Relaxed structures: TaC

Films of TaC with (110) faces were cut to different thicknesses. Each has the bulk's composition, and bare surfaces. The in-plane lattice was held at the bulk's, and all atoms relaxed.

The (110) surface of TaC (F-43m), 11.8 Å film, relaxed in LDA (VASP):
14
Lattice="4.7721 0 0 0 3.3744 0 0 0 23.123" pbc="T T F"
C 2.364 1.687 6.443
Ta 3.402 0 6.718
C 0.059 0 8.155
Ta 1.292 1.687 8.182
Ta 3.602 0 9.839
C 2.417 1.687 9.924
C 4.765 0 11.561
Ta 1.172 1.687 11.561
C 2.417 1.687 13.199
Ta 3.602 0 13.284
Ta 1.292 1.687 14.941
C 0.059 0 14.968
Ta 3.402 0 16.405
C 2.364 1.687 16.68
